Relaxed structures: CuBS2

In CuBS2, one Cu atom in 8 was replaced by Mn, Pd or Hg. All runs used one cell of 32 atoms, in which the atoms and the lattice relaxed.

Mn substituting for Cu in CuBS2 (I-42d), 1 in 8, spin-polarized, relaxed in r2SCAN (VASP):
{"group": "I-4", "cell": {"a": 7.088, "c": 18.039}, "sites": [["B", "4e", 0, 0, 0.2505], ["B", "4f", 0, 0.5, 0], ["B", "8g", 0.2491, 0.2501, 0.8743], ["Cu", "2a", 0, 0, 0], ["Cu", "2c", 0, 0.5, 0.25], ["Cu", "2d", 0, 0.5, 0.75], ["Cu", "8g", 0.2483, 0.75, 0.8755], ["Mn", "2b", 0, 0, 0.5], ["S", "8g", 0.0265, 0.7776, 0.1879], ["S", "8g", 0.0266, 0.7764, 0.6875], ["S", "8g", 0.0267, 0.2797, 0.436], ["S", "8g", 0.0279, 0.2771, 0.9378]]}

Mn substituting for Cu in CuBS2 (I-42d), 1 in 8, spin-polarized, relaxed in PBEsol (VASP):
{"group": "I-4", "cell": {"a": 7.016, "c": 18.007}, "sites": [["B", "4e", 0, 0, 0.2504], ["B", "4f", 0, 0.5, 0.5002], ["B", "8g", 0.2494, 0.2502, 0.8744], ["Cu", "2a", 0, 0, 0], ["Cu", "2c", 0, 0.5, 0.25], ["Cu", "2d", 0, 0.5, 0.75], ["Cu", "8g", 0.2491, 0.7495, 0.8757], ["Mn", "2b", 0, 0, 0.5], ["S", "8g", 0.0255, 0.7766, 0.1878], ["S", "8g", 0.0258, 0.7758, 0.6876], ["S", "8g", 0.0263, 0.2778, 0.4365], ["S", "8g", 0.0271, 0.2762, 0.9377]]}

Pd substituting for Cu in CuBS2 (I-42d), 1 in 8, spin-polarized, relaxed in r2SCAN (VASP):
{"group": "I-4", "cell": {"a": 7.129, "c": 17.88}, "sites": [["B", "4e", 0, 0, 0.2506], ["B", "4f", 0, 0.5, 0.0002], ["B", "8g", 0.2476, 0.7514, 0.125], ["Cu", "2a", 0, 0, 0], ["Cu", "2c", 0, 0.5, 0.25], ["Cu", "2d", 0, 0.5, 0.75], ["Cu", "8g", 0.2479, 0.7512, 0.3756], ["Pd", "2b", 0, 0, 0.5], ["S", "8g", 0.026, 0.778, 0.1879], ["S", "8g", 0.0271, 0.2768, 0.9375], ["S", "8g", 0.0279, 0.2848, 0.4367], ["S", "8g", 0.0284, 0.7771, 0.6872]]}

Pd substituting for Cu in CuBS2 (I-42d), 1 in 8, spin-polarized, relaxed in PBEsol (VASP):
{"group": "I-4", "cell": {"a": 7.061, "c": 17.849}, "sites": [["B", "4e", 0, 0, 0.2506], ["B", "4f", 0, 0.5, 0.0001], ["B", "8g", 0.2474, 0.751, 0.1249], ["Cu", "2a", 0, 0, 0], ["Cu", "2c", 0, 0.5, 0.25], ["Cu", "2d", 0, 0.5, 0.75], ["Cu", "8g", 0.2481, 0.2482, 0.6245], ["Pd", "2b", 0, 0, 0.5], ["S", "8g", 0.0249, 0.7772, 0.1878], ["S", "8g", 0.0263, 0.276, 0.9375], ["S", "8g", 0.0268, 0.2839, 0.4367], ["S", "8g", 0.0279, 0.7763, 0.6873]]}

Hg substituting for Cu in CuBS2 (I-42d), 1 in 8, relaxed in r2SCAN (VASP):
{"group": "I-4", "cell": {"a": 7.201, "c": 17.919}, "sites": [["B", "4e", 0, 0, 0.2521], ["B", "4f", 0, 0.5, 0.0027], ["B", "8g", 0.2454, 0.7542, 0.1271], ["Cu", "2a", 0, 0, 0], ["Cu", "2c", 0, 0.5, 0.25], ["Cu", "2d", 0, 0.5, 0.75], ["Cu", "8g", 0.2392, 0.7484, 0.8731], ["Hg", "2b", 0, 0, 0.5], ["S", "8g", 0.0262, 0.3004, 0.4273], ["S", "8g", 0.0263, 0.7815, 0.19], ["S", "8g", 0.0289, 0.7764, 0.6867], ["S", "8g", 0.0298, 0.2776, 0.939]]}

Hg substituting for Cu in CuBS2 (I-42d), 1 in 8, relaxed in PBEsol (VASP):
{"group": "I-4", "cell": {"a": 7.128, "c": 17.842}, "sites": [["B", "4e", 0, 0, 0.2521], ["B", "4f", 0, 0.5, 0.0013], ["B", "8g", 0.2455, 0.2459, 0.8728], ["Cu", "2a", 0, 0, 0], ["Cu", "2c", 0, 0.5, 0.25], ["Cu", "2d", 0, 0.5, 0.75], ["Cu", "8g", 0.2393, 0.7493, 0.8729], ["Hg", "2b", 0, 0, 0.5], ["S", "8g", 0.0246, 0.299, 0.428], ["S", "8g", 0.0255, 0.78, 0.1899], ["S", "8g", 0.0276, 0.7753, 0.6867], ["S", "8g", 0.0288, 0.2762, 0.9387]]}
